Ag4AlIn3Se8 (C2)

This crystal was modelled from AgInSe2 (I-42d) by replacing 25% of the In by Al in an ordered pattern.

Method
Structure relaxed by HSE06 in the program VASP. Relaxed separately: r2SCAN (VASP) and the machine-learned potential PET-OMat-S.

Computing times, on virtual CPUs of a shared Intel Xeon server
Method | k-points | One run
HSE06 (VASP) | 3×3×2 | 10 min on 16 CPUs
r2SCAN (VASP) | 4×4×3 | 3.3 min on 6 CPUs
PET-OMat-S | n/a | under 1 s on 1 CPU
One run is the wall time to compute the 16-atom cell from scratch, at fixed geometry with those k-points, plus any analysis of its bands, orbitals and charges, which differs between methods. Semilocal runs correct the energies, forces and stresses of HSE06 (VASP) for a coarse k-mesh, and a single run's time leaves them out.

The HSE06 k-mesh is coarse, which can put its gap about 0.05 eV off.

Structure
The crystal is monoclinic (C2). Its primitive cell in extended XYZ format, in Å:
16
Lattice="-3.0639 3.0636 5.8243 3.0639 -3.0636 5.8243 6.1303 6.1296 0" pbc="T T T"
Se 1.623 1.377 4.252
Se 4.6 4.542 10.232
Se 1.353 4.526 7.352
Se 7.638 4.575 7.288
Se 1.442 1.687 10.076
Se 4.596 4.652 4.407
Se -1.352 1.602 7.352
Se 4.622 1.556 7.288
Ag 0.001 3.064 2.944
Ag 3.066 6.129 8.714
Ag -2.977 3.062 5.821
Ag 2.978 3.067 5.821
Al 0.001 3.064 8.715
In 3.066 6.129 2.929
In 0.058 0.011 5.824
In 6.071 -0.01 5.824

Stability
At 0 K, PET-OMat-S finds no imaginary vibration at the zone centre. Its HSE06 energy of mixing from AgInSe2 and AgAlSe2 in the I-42d structure is +4 meV/atom.

Properties
Property | HSE06 | r2SCAN | PET-OMat-S
Band gap (eV) | 1.26 | 0.67 | n/a
Formation energy (eV/atom) | −0.608 | −0.582 | −0.474
Volume per atom (Å³) | 27.35 | 27.15 | 28.02
Bulk modulus (GPa) | n/a | n/a | 45
Harmonic-mean electron mass (m_e) | n/a | 0.093 | n/a
Harmonic-mean hole mass (m_e) | n/a | 0.27 | n/a

In HSE06 the gap is direct in this ordered cell; the valence edge is mainly Se p and Ag d; the conduction edge is mainly Se s, In s and Ag s. PBEsol in the program VASP disagrees on the band gap, giving 0.11 eV.